Relaxed structures: Sr2CaNAs

In Sr2CaNAs, every Sr atom was replaced by Ba or Pb. Each began in the structure of Sr2CaNAs, and the atoms and the lattice relaxed within its symmetry.

Sr2CaNAs (P4/mmm), unstable to distortion according to a learned potential, relaxed in PBEsol (Quantum ESPRESSO):
{"group": "P4/mmm", "cell": {"a": 5.044, "c": 4.725}, "sites": [["As", "1c", 0.5, 0.5, 0], ["Ca", "1a", 0, 0, 0], ["N", "1b", 0, 0, 0.5], ["Sr", "2e", 0, 0.5, 0.5]]}

Sr2CaNAs (P4/mmm), unstable to distortion according to a learned potential, relaxed in MS2 (VASP):
{"group": "P4/mmm", "cell": {"a": 5.096, "c": 4.754}, "sites": [["As", "1c", 0.5, 0.5, 0], ["Ca", "1a", 0, 0, 0], ["N", "1b", 0, 0, 0.5], ["Sr", "2e", 0, 0.5, 0.5]]}

Sr2CaNAs (P4/mmm), unstable to distortion according to a learned potential, relaxed in B1WC (VASP):
{"group": "P4/mmm", "cell": {"a": 5.049, "c": 4.727}, "sites": [["As", "1c", 0.5, 0.5, 0], ["Ca", "1a", 0, 0, 0], ["N", "1b", 0, 0, 0.5], ["Sr", "2e", 0, 0.5, 0.5]]}

Sr2CaNAs (P4/mmm), unstable to distortion according to a learned potential, relaxed in LDA (SIESTA):
{"group": "P4/mmm", "cell": {"a": 4.996, "c": 4.673}, "sites": [["As", "1c", 0.5, 0.5, 0], ["Ca", "1a", 0, 0, 0], ["N", "1b", 0, 0, 0.5], ["Sr", "2e", 0, 0.5, 0.5]]}

Ba2CaNAs (P4/mmm), unstable to distortion according to a learned potential, relaxed in PBEsol (Quantum ESPRESSO):
{"group": "P4/mmm", "cell": {"a": 5.402, "c": 4.748}, "sites": [["As", "1c", 0.5, 0.5, 0], ["Ba", "2e", 0, 0.5, 0.5], ["Ca", "1a", 0, 0, 0], ["N", "1b", 0, 0, 0.5]]}

Ba2CaNAs (P4/mmm), unstable to distortion according to a learned potential, relaxed in MS2 (VASP):
{"group": "P4/mmm", "cell": {"a": 5.419, "c": 4.79}, "sites": [["As", "1c", 0.5, 0.5, 0], ["Ba", "2e", 0, 0.5, 0.5], ["Ca", "1a", 0, 0, 0], ["N", "1b", 0, 0, 0.5]]}

Ba2CaNAs (P4/mmm), unstable to distortion according to a learned potential, relaxed in B1WC (VASP):
{"group": "P4/mmm", "cell": {"a": 5.389, "c": 4.754}, "sites": [["As", "1c", 0.5, 0.5, 0], ["Ba", "2e", 0, 0.5, 0.5], ["Ca", "1a", 0, 0, 0], ["N", "1b", 0, 0, 0.5]]}

Ba2CaNAs (P4/mmm), unstable to distortion according to a learned potential, relaxed in LDA (SIESTA):
{"group": "P4/mmm", "cell": {"a": 5.353, "c": 4.692}, "sites": [["As", "1c", 0.5, 0.5, 0], ["Ba", "2e", 0, 0.5, 0.5], ["Ca", "1a", 0, 0, 0], ["N", "1b", 0, 0, 0.5]]}

Pb2CaNAs (P4/mmm), unstable to distortion according to a learned potential, relaxed in PBEsol (Quantum ESPRESSO):
{"group": "P4/mmm", "cell": {"a": 4.916, "c": 4.691}, "sites": [["As", "1c", 0.5, 0.5, 0], ["Ca", "1a", 0, 0, 0], ["N", "1b", 0, 0, 0.5], ["Pb", "2e", 0, 0.5, 0.5]]}

Pb2CaNAs (P4/mmm), unstable to distortion according to a learned potential, relaxed in MS2 (VASP):
{"group": "P4/mmm", "cell": {"a": 4.918, "c": 4.713}, "sites": [["As", "1c", 0.5, 0.5, 0], ["Ca", "1a", 0, 0, 0], ["N", "1b", 0, 0, 0.5], ["Pb", "2e", 0, 0.5, 0.5]]}

Pb2CaNAs (P4/mmm), unstable to distortion according to a learned potential, relaxed in LDA (SIESTA):
{"group": "P4/mmm", "cell": {"a": 4.915, "c": 4.639}, "sites": [["As", "1c", 0.5, 0.5, 0], ["Ca", "1a", 0, 0, 0], ["N", "1b", 0, 0, 0.5], ["Pb", "2e", 0, 0.5, 0.5]]}

Ba2CaNAs (P4/mmm), held on the lattice of Sr2CaNAs, relaxed in r2SCAN (VASP):
{"group": "P4/mmm", "cell": {"a": 5.097, "c": 4.776}, "sites": [["As", "1c", 0.5, 0.5, 0], ["Ba", "2e", 0, 0.5, 0.5], ["Ca", "1a", 0, 0, 0], ["N", "1b", 0, 0, 0.5]]}

Ba2CaNAs (P4/mmm), held on the lattice of Sr2CaNAs, relaxed in PBEsol (Quantum ESPRESSO):
{"group": "P4/mmm", "cell": {"a": 5.044, "c": 4.726}, "sites": [["As", "1c", 0.5, 0.5, 0], ["Ba", "2e", 0, 0.5, 0.5], ["Ca", "1a", 0, 0, 0], ["N", "1b", 0, 0, 0.5]]}

Ba2CaNAs (P4/mmm), held on the lattice of Sr2CaNAs, relaxed in MS2 (VASP):
{"group": "P4/mmm", "cell": {"a": 5.096, "c": 4.754}, "sites": [["As", "1c", 0.5, 0.5, 0], ["Ba", "2e", 0, 0.5, 0.5], ["Ca", "1a", 0, 0, 0], ["N", "1b", 0, 0, 0.5]]}

Ba2CaNAs (P4/mmm), held on the lattice of Sr2CaNAs, relaxed in LDA (SIESTA):
{"group": "P4/mmm", "cell": {"a": 4.996, "c": 4.673}, "sites": [["As", "1c", 0.5, 0.5, 0], ["Ba", "2e", 0, 0.5, 0.5], ["Ca", "1a", 0, 0, 0], ["N", "1b", 0, 0, 0.5]]}
